Relaxed structures: Bi2Sb2S3Te3

In a sheet of Bi2Sb2S3Te3, one Bi atom in 4 was replaced by Mg or Sn. All runs used one cell of 20 atoms, in which the atoms and the in-plane lattice relaxed.

A sheet of Bi2Sb2S3Te3, relaxed in PBEsol (VASP):
20
Lattice="-7.1212 4.1005 0 0 -8.201 0 0 0 20.2655" pbc="T T F"
Te -2.41 -4.101 6.499
Te -2.41 0 6.499
S -5.859 -2.05 6.791
S -5.859 2.05 6.791
Sb -4.839 -4.101 8.175
Sb -4.839 0 8.175
Bi -1.048 -6.151 8.262
Bi -1.048 -2.05 8.262
S 0 -4.101 10.133
Te -3.561 -2.05 10.133
S 0 0 10.133
Te -3.561 2.05 10.133
Bi -6.073 -2.05 12.003
Bi -6.073 2.05 12.003
Sb -2.282 -4.101 12.091
Sb -2.282 0 12.091
S -1.262 -6.151 13.474
S -1.262 -2.05 13.474
Te -4.711 -4.101 13.767
Te -4.711 0 13.767

A sheet of Bi2Sb2S3Te3, relaxed in r2SCAN (VASP):
20
Lattice="-7.1966 4.148 0 0 -8.2961 0 0 0 20.2655" pbc="T T F"
Te -2.417 -4.148 6.474
Te -2.417 0 6.474
S -5.917 -2.074 6.784
S -5.917 2.074 6.784
Sb -4.866 -4.148 8.136
Sb -4.866 0 8.136
Bi -1.054 -6.222 8.247
Bi -1.054 -2.074 8.247
S 0 -4.148 10.133
Te -3.598 -2.074 10.133
S 0 0 10.133
Te -3.598 2.074 10.133
Bi -6.143 -2.074 12.018
Bi -6.143 2.074 12.018
Sb -2.331 -4.148 12.129
Sb -2.331 0 12.129
S -1.279 -6.222 13.482
S -1.279 -2.074 13.482
Te -4.78 -4.148 13.792
Te -4.78 0 13.792

Mg substituting for Bi in a sheet of Bi2Sb2S3Te3, 1 in 4, relaxed in PBEsol (VASP):
20
Lattice="-7.1603 3.9628 0 0 -7.9256 0 0 0 20.2655" pbc="T T F"
Te -2.459 -4.136 6.549
Te -2.459 0.173 6.549
S -6.015 1.981 6.699
S -6.179 -1.981 6.917
Sb -4.936 -3.961 8.087
Sb -4.936 -0.002 8.087
Bi -1.123 -1.981 8.243
Mg -0.898 -5.944 8.585
Te -3.487 -5.944 10.009
S -0.064 -7.871 10.104
S -0.064 -4.018 10.104
Te -3.622 -1.981 10.077
Bi -6.062 -1.981 12.009
Bi -5.95 1.981 11.968
Sb -2.245 -3.967 12.074
Sb -2.245 0.005 12.074
S -1.15 -1.981 13.422
S -1.214 -5.944 13.506
Te -4.667 -3.964 13.796
Te -4.667 0.001 13.796

Sn substituting for Bi in a sheet of Bi2Sb2S3Te3, 1 in 4, spin-polarized, relaxed in PBEsol (VASP):
20
Lattice="-7.0931 4.0925 0 0 -8.185 0 0 0 20.2655" pbc="T T F"
Te -2.365 -4.122 6.548
Te -2.365 0.03 6.548
S -5.828 2.046 6.781
S -5.941 -2.046 6.864
Sb -4.825 -4.093 8.174
Sb -4.825 0.001 8.174
Sn -1.029 -6.139 8.31
Bi -1.042 -2.046 8.252
S -0.012 -8.122 10.088
Te -3.521 -6.139 10.103
S -0.012 -4.155 10.088
Te -3.543 -2.046 10.134
Bi -6.059 -2.046 11.975
Bi -6.019 2.046 11.989
Sb -2.27 -4.097 12.088
Sb -2.27 0.005 12.088
S -1.263 -6.139 13.488
S -1.264 -2.046 13.453
Te -4.693 -4.088 13.754
Te -4.693 -0.005 13.754

Sn substituting for Bi in a sheet of Bi2Sb2S3Te3, 1 in 4, spin-polarized, relaxed in r2SCAN (VASP):
20
Lattice="-7.1681 4.1406 0 0 -8.2812 0 0 0 20.2655" pbc="T T F"
Te -2.375 -4.18 6.521
Te -2.375 0.039 6.521
S -5.883 2.07 6.771
S -6 -2.07 6.865
Sb -4.852 -4.145 8.143
Sb -4.852 0.004 8.143
Bi -1.062 -2.07 8.201
Sn -1.015 -6.211 8.319
S -0.007 -8.196 10.078
Te -3.565 -6.211 10.113
S -0.007 -4.226 10.078
Te -3.574 -2.07 10.133
Bi -6.138 -2.07 11.959
Bi -6.077 2.07 12.026
Sb -2.323 -4.143 12.132
Sb -2.323 0.002 12.132
S -1.276 -6.211 13.491
S -1.288 -2.07 13.474
Te -4.762 -4.134 13.78
Te -4.762 -0.007 13.78
